Relaxed structures: CoPd

The amount of Ni in CoPd was varied, by putting it in place of one Pd atom (site 1 of 2) in cells of 32 and 8 atoms. In each cell the atoms and the lattice relaxed.

CoPd (P-6m2), spin-polarized, relaxed in HSE06:
{"group": "P-6m2", "cell": {"a": 2.686, "c": 17.385}, "sites": [["Co", "1a", 0, 0, 0], ["Co", "1b", 0, 0, 0.5], ["Co", "2h", "1/3", "2/3", 0.3847], ["Pd", "2g", 0, 0, 0.2617], ["Pd", "2h", "1/3", "2/3", 0.123]]}

Ni substituting for Pd (site 1 of 2) in CoPd (P-6m2), 6.25% Ni, spin-polarized, relaxed in PBEsol:
{"group": "P3m1", "cell": {"a": 5.269, "c": 16.771}, "sites": [["Co", "1a", 0, 0, 0.3869], ["Co", "1a", 0, 0, 0.6114], ["Co", "1b", "1/3", "2/3", 0.001], ["Co", "1b", "1/3", "2/3", 0.4993], ["Co", "3d", 0, 0.5, 0.6115], ["Co", "3d", 0.3209, 0.1604, 0.0028], ["Co", "3d", 0.3329, 0.1664, 0.4994], ["Co", "3d", 0.5008, 0.0015, 0.3873], ["Ni", "1a", 0, 0, 0.1223], ["Pd", "1a", 0, 0, 0.8768], ["Pd", "1b", "1/3", "2/3", 0.2635], ["Pd", "1b", "1/3", "2/3", 0.7367], ["Pd", "3d", 0.0004, 0.5002, 0.1233], ["Pd", "3d", 0.3322, 0.1661, 0.2614], ["Pd", "3d", 0.3336, 0.1668, 0.7365], ["Pd", "3d", 0.5003, 0.0006, 0.8786]]}

Ni substituting for Pd (site 1 of 2) in CoPd (P-6m2), 25% Ni, spin-polarized, relaxed in PBEsol (doubtful):
8
Lattice="2.6092 0 0 -1.3046 2.2596 0 0 0 16.5612" pbc="T T T"
Co 0 0 0.174
Ni 0 1.506 2.044
Pd 0 0 4.203
Co 0 1.506 6.33
Co 0 0 8.228
Co 0 1.506 10.123
Pd 0 0 12.236
Pd 0 1.506 14.626

Ni substituting for Pd (site 1 of 2) in CoPd (P-6m2), 25% Ni, spin-polarized, relaxed in HSE06:
8
Lattice="2.6694 0 0 -1.3347 2.3118 0 0 0 17.1279" pbc="T T T"
Co 0 0 0.153
Ni 0 1.541 2.176
Pd 0 0 4.335
Co 0 1.541 6.501
Co 0 0 8.473
Co 0 1.541 10.519
Pd 0 0 12.678
Pd 0 1.541 15.112
